Relaxed structures: ZrTiNb4N6

Hydrostatic pressure was applied to ZrTiNb4N6. The atoms and the lattice relaxed at each pressure.

ZrTiNb4N6 (C2), at 3 GPa, relaxed in r2SCAN (VASP):
{"group": "C2", "cell": {"a": 5.473, "b": 9.179, "c": 5.364, "beta": 107.96}, "sites": [["N", "4c", 0.2275, 0.584, 0.2234], ["N", "4c", 0.2307, 0.7555, 0.7399], ["N", "4c", 0.2437, 0.9111, 0.2436], ["Nb", "2a", 0, 0.0936, 0], ["Nb", "2a", 0, 0.3976, 0], ["Nb", "2b", 0, 0.2355, 0.5], ["Nb", "2b", 0, 0.9365, 0.5], ["Ti", "2a", 0, 0.7535, 0], ["Zr", "2b", 0, 0.5821, 0.5]]}

ZrTiNb4N6 (C2), at 3 GPa, relaxed in PBEsol (VASP):
{"group": "C2", "cell": {"a": 5.395, "b": 9.194, "c": 5.327, "beta": 108.94}, "sites": [["N", "4c", 0.2356, 0.5861, 0.2304], ["N", "4c", 0.2391, 0.7532, 0.7481], ["N", "4c", 0.2438, 0.9107, 0.2443], ["Nb", "2a", 0, 0.0863, 0], ["Nb", "2a", 0, 0.4071, 0], ["Nb", "2b", 0, 0.2415, 0.5], ["Nb", "2b", 0, 0.9283, 0.5], ["Ti", "2a", 0, 0.7554, 0], ["Zr", "2b", 0, 0.5815, 0.5]]}

ZrTiNb4N6 (C2), at 6 GPa, relaxed in r2SCAN (VASP):
{"group": "C2", "cell": {"a": 5.455, "b": 9.151, "c": 5.347, "beta": 108.01}, "sites": [["N", "4c", 0.2275, 0.5841, 0.2234], ["N", "4c", 0.2307, 0.7554, 0.7401], ["N", "4c", 0.2435, 0.9111, 0.2434], ["Nb", "2a", 0, 0.0933, 0], ["Nb", "2a", 0, 0.3981, 0], ["Nb", "2b", 0, 0.2359, 0.5], ["Nb", "2b", 0, 0.9361, 0.5], ["Ti", "2a", 0, 0.7536, 0], ["Zr", "2b", 0, 0.5818, 0.5]]}

ZrTiNb4N6 (C2), at 6 GPa, relaxed in PBEsol (VASP):
{"group": "C2", "cell": {"a": 5.378, "b": 9.168, "c": 5.312, "beta": 108.96}, "sites": [["N", "4c", 0.2356, 0.5862, 0.2304], ["N", "4c", 0.239, 0.7531, 0.7482], ["N", "4c", 0.2436, 0.9106, 0.2441], ["Nb", "2a", 0, 0.0863, 0], ["Nb", "2a", 0, 0.4074, 0], ["Nb", "2b", 0, 0.2417, 0.5], ["Nb", "2b", 0, 0.9282, 0.5], ["Ti", "2a", 0, 0.7552, 0], ["Zr", "2b", 0, 0.5814, 0.5]]}

ZrTiNb4N6 (C2), at 9 GPa, relaxed in r2SCAN (VASP):
{"group": "C2", "cell": {"a": 5.439, "b": 9.125, "c": 5.331, "beta": 108.05}, "sites": [["N", "4c", 0.2276, 0.5842, 0.2235], ["N", "4c", 0.2307, 0.7553, 0.7402], ["N", "4c", 0.2434, 0.911, 0.2433], ["Nb", "2a", 0, 0.093, 0], ["Nb", "2a", 0, 0.3986, 0], ["Nb", "2b", 0, 0.2363, 0.5], ["Nb", "2b", 0, 0.9358, 0.5], ["Ti", "2a", 0, 0.7536, 0], ["Zr", "2b", 0, 0.5816, 0.5]]}

ZrTiNb4N6 (C2), at 9 GPa, relaxed in PBEsol (VASP):
{"group": "C2", "cell": {"a": 5.362, "b": 9.143, "c": 5.297, "beta": 108.98}, "sites": [["N", "4c", 0.2356, 0.5863, 0.2305], ["N", "4c", 0.2389, 0.7531, 0.7484], ["N", "4c", 0.2435, 0.9105, 0.2439], ["Nb", "2a", 0, 0.0862, 0], ["Nb", "2a", 0, 0.4076, 0], ["Nb", "2b", 0, 0.242, 0.5], ["Nb", "2b", 0, 0.928, 0.5], ["Ti", "2a", 0, 0.755, 0], ["Zr", "2b", 0, 0.5813, 0.5]]}
